Relaxed structures: HfMoSi

Films of HfMoSi were cut with (001) or (100) faces. Each has the bulk's composition, and bare surfaces. Indices refer to the conventional cell of the ordered crystal (Pnma). The in-plane lattice was held at the bulk's, and all atoms relaxed.

The (001) surface of HfMoSi (Pnma), 8.1 Å film, relaxed in PBE (VASP):
12
Lattice="6.9554 0 0 0 3.4949 0 0 0 19.7897" pbc="T T F"
Hf 0.372 0.874 6.642
Si 5.201 2.621 6.7
Mo 2.519 2.621 7.392
Mo 4.372 0.874 8.317
Si 1.756 0.874 9.002
Hf 6.647 2.621 9.24
Hf 3.169 2.621 10.55
Si 5.234 0.874 10.787
Mo 0.895 0.874 11.473
Mo 5.997 2.621 12.397
Hf 3.849 0.874 13.147
Si 1.723 2.621 13.09

The (100) surface of HfMoSi (Pnma), 10.4 Å film, relaxed in PBE (VASP):
18
Lattice="3.4949 0 0 0 8.1975 0 0 0 22.7544" pbc="T T F"
Hf 0.874 1.401 6.721
Mo 0.874 4.572 7.258
Si 0.874 7.032 7.783
Si 2.621 3.03 7.896
Mo 2.621 0.535 8.693
Hf 2.621 5.465 9.299
Hf 0.874 2.72 9.98
Mo 0.874 7.688 10.536
Si 2.621 1.107 11.341
Si 0.874 5.205 11.413
Mo 2.621 3.589 12.218
Hf 2.621 6.818 12.774
Hf 0.874 1.367 13.455
Mo 0.874 4.633 14.061
Si 0.874 7.129 14.858
Si 2.621 2.933 14.972
Mo 2.621 0.474 15.496
Hf 2.621 5.5 16.034
